Relaxed structures: In6AsSb5

One point defect at a time was put into In6AsSb5: In vacancy (next to 2 In and 4 Sb); Sb vacancy (site 1 of 5); As-on-Sb antisite (site 2 of 5). The perfect cell has 24 atoms. Its lattice was held, and the atoms relaxed.

In6AsSb5 (P4mm), relaxed in PBEsol:
{"group": "P4mm", "cell": {"a": 5.668, "c": 9.732}, "sites": [["As", "1b", 0.5, 0.5, 0.2718], ["In", "2c", 0, 0.5, 0.3199], ["In", "2c", 0, 0.5, 0.6613], ["In", "2c", 0, 0.5, 0.9959], ["Sb", "1a", 0, 0, 0.106], ["Sb", "1a", 0, 0, 0.4378], ["Sb", "1a", 0, 0, 0.7696], ["Sb", "1b", 0.5, 0.5, 0.5589], ["Sb", "1b", 0.5, 0.5, 0.9016]]}

A neutral In vacancy (next to 2 In and 4 Sb) in In6AsSb5 (P4mm), 24-atom cell, relaxed in PBEsol:
23
Lattice="-5.6679 5.6679 0 -5.6679 -5.6679 0 5.6679 0 9.7315" pbc="T T T"
In -8.5 -2.754 0.058
In -8.5 2.747 0.058
Sb -5.659 -2.799 1.071
Sb -5.659 2.791 1.071
In 0.125 -0.004 2.001
As -2.771 -0.004 2.433
In -5.602 -0.004 2.801
As -8.435 -0.004 2.886
In -2.806 -2.783 3.232
In -2.806 2.775 3.232
Sb -5.647 -2.761 4.285
Sb -5.647 2.753 4.285
In -0.086 -0.004 5.273
Sb 2.874 -0.004 5.578
Sb -3.001 -0.004 5.86
In -2.84 -2.877 6.54
In -2.84 2.869 6.54
Sb -0.006 -2.723 7.5
Sb -0.006 2.716 7.5
In -5.883 -0.004 7.58
Sb -2.97 -0.004 8.801
In -0.009 -0.004 8.949
Sb 2.913 -0.004 9.426

A neutral Sb vacancy (site 1 of 5) in In6AsSb5 (P4mm), 24-atom cell, relaxed in PBEsol:
{"group": "I4mm", "cell": {"a": 8.016, "c": 19.463}, "sites": [["As", "4b", 0, 0.5, 0.3859], ["In", "8c", 0.2412, 0.2412, 0.0805], ["In", "8c", 0.2421, 0.2421, 0.4073], ["In", "8c", 0.2425, 0.2425, 0.2525], ["Sb", "2a", 0, 0, 0.149], ["Sb", "2a", 0, 0, 0.4728], ["Sb", "2a", 0, 0, 0.6269], ["Sb", "2a", 0, 0, 0.7986], ["Sb", "2a", 0, 0, 0.9535], ["Sb", "4b", 0, 0.5, 0.0293], ["Sb", "4b", 0, 0.5, 0.202]]}

A neutral As-on-Sb antisite (site 2 of 5) in In6AsSb5 (P4mm), 24-atom cell, relaxed in PBEsol:
{"group": "I4mm", "cell": {"a": 8.016, "c": 19.463}, "sites": [["As", "2a", 0, 0, 0.4686], ["As", "4b", 0, 0.5, 0.3847], ["In", "8c", 0.2385, 0.2385, 0.4132], ["In", "8c", 0.2459, 0.2459, 0.081], ["In", "8c", 0.2468, 0.2468, 0.7494], ["Sb", "2a", 0, 0, 0.1377], ["Sb", "2a", 0, 0, 0.3018], ["Sb", "2a", 0, 0, 0.6229], ["Sb", "2a", 0, 0, 0.8042], ["Sb", "2a", 0, 0, 0.9612], ["Sb", "4b", 0, 0.5, 0.029], ["Sb", "4b", 0, 0.5, 0.2009]]}
